Relaxed structures: Ti

The outermost plane of Ti on both faces of a (0001) film of Ti was replaced by Zr, Nb or Ta. The film has 13 atoms in its cell. They relaxed, at the in-plane lattice that an earlier step gave it.

A (0001) film of Ti, about 12 Å thick, relaxed in PBEsol (GPAW):
13
Lattice="4.5135 0 0 -2.2567 3.9088 0 0 0 24.1789" pbc="T T F"
Ti 0 0 6.632
Ti 2.257 1.303 7.902
Ti 0 2.606 7.902
Ti 0 0 9.27
Ti 2.257 1.303 10.698
Ti 0 2.606 10.698
Ti 0 0 12.089
Ti 2.257 1.303 13.481
Ti 0 2.606 13.481
Ti 0 0 14.909
Ti 2.257 1.303 16.277
Ti 0 2.606 16.277
Ti 0 0 17.547

A (0001) film of Ti, about 12 Å thick, with Zr for the outermost Ti, relaxed in PBEsol (GPAW):
13
Lattice="4.5135 0 0 -2.2567 3.9088 0 0 0 23.9167" pbc="T T F"
Zr 0 0 6.328
Ti 2.257 1.303 7.775
Ti 0 2.606 7.775
Ti 0 0 9.144
Ti 2.257 1.303 10.562
Ti 0 2.606 10.562
Ti 0 0 11.958
Ti 2.257 1.303 13.354
Ti 0 2.606 13.354
Ti 0 0 14.773
Ti 2.257 1.303 16.141
Ti 0 2.606 16.141
Zr 0 0 17.589

A (0001) film of Ti, about 12 Å thick, with Nb for the outermost Ti, relaxed in PBEsol (GPAW):
13
Lattice="4.5135 0 0 -2.2567 3.9088 0 0 0 23.9167" pbc="T T F"
Nb 0 0 6.553
Ti 2.257 1.303 7.734
Ti 0 2.606 7.734
Ti 0 0 9.157
Ti 2.257 1.303 10.564
Ti 0 2.606 10.564
Ti 0 0 11.958
Ti 2.257 1.303 13.353
Ti 0 2.606 13.353
Ti 0 0 14.76
Ti 2.257 1.303 16.183
Ti 0 2.606 16.183
Nb 0 0 17.364

A (0001) film of Ti, about 12 Å thick, with Ta for the outermost Ti, relaxed in PBEsol (GPAW):
13
Lattice="4.5135 0 0 -2.2567 3.9088 0 0 0 23.9167" pbc="T T F"
Ta 0 0 6.552
Ti 2.257 1.303 7.731
Ti 0 2.606 7.731
Ti 0 0 9.161
Ti 2.257 1.303 10.562
Ti 0 2.606 10.562
Ti 0 0 11.958
Ti 2.257 1.303 13.354
Ti 0 2.606 13.354
Ti 0 0 14.756
Ti 2.257 1.303 16.185
Ti 0 2.606 16.185
Ta 0 0 17.365
